Monoclinic BeCd3S2Te2 from first principles

This crystal was derived from MgCd3S2Te2 (Cm; itself made from CdTe by substitution) by replacing Mg by Be.

How was it computed?
We optimised the atoms and lattice with plane-wave r2SCAN in our DFT code, keeping the symmetry. We then ran the hybrid HSE06 (our DFT code) on the result.

Computing times, on virtual CPUs of a shared AMD EPYC server
Method | k-points | One run
r2SCAN (our DFT code) | 6×6×4 | 2.3 min on 1 CPU
HSE06 (our DFT code) | 4×4×2 | 1.7 min on 1 CPU
r2SCAN50 (our DFT code) | 4×4×2 | 2.9 min on 2 CPUs
One run is the wall time to compute the 8-atom cell from scratch, at fixed geometry with those k-points, plus any analysis of its bands, orbitals and charges, which differs between methods.

A machine-learned potential finds that this structure, once disturbed, distorts and gains at least 21 meV per atom. Spin-orbit coupling is left out of the properties listed below, though the crystal holds Te. The formation energy's elemental references include the S8 molecule.

Where are the atoms?
data_BeCd3S2Te2
_symmetry_space_group_name_H-M 'Cm'
_symmetry_Int_Tables_number 8
_cell_length_a 13.933
_cell_length_b 4.187
_cell_length_c 7.398
_cell_angle_alpha 90
_cell_angle_beta 100.68
_cell_angle_gamma 90
loop_
_atom_site_label
_atom_site_fract_x
_atom_site_fract_y
_atom_site_fract_z
Be1 0.49 0 0.516
S1 0.3391 0 0.4601
S2 0.0416 0 0.6445
Cd1 0.0101 0 0.9764
Cd2 0.2271 0 0.7049
Cd3 0.7709 0 0.2864
Te1 0.5657 0 0.2323
Te2 0.8054 0 0.9293

What does the calculation predict?
Property | Method and value
Band gap (eV) | r2SCAN gives 1.24, HSE06 gives 1.62
Formation energy (eV/atom) | r2SCAN gives −0.639
Volume per atom (Å³) | r2SCAN gives 26.50

In r2SCAN the gap is direct; the valence edge is mainly Te p. r2SCAN50 typically makes a semiconductor's gap 2.2 eV too wide. The hybrid r2SCAN50 in our DFT code disagrees on the band gap, giving 3.92 eV. OptB88-vdW in the program VASP disagrees on the band gap, giving 0.70 eV.

What is known of its stability?
At 0 K, r2SCAN finds it unstable, with imaginary vibration at the zone centre (down to 105i cm⁻¹), though PBEsol in our DFT code finds no imaginary vibration at the zone centre.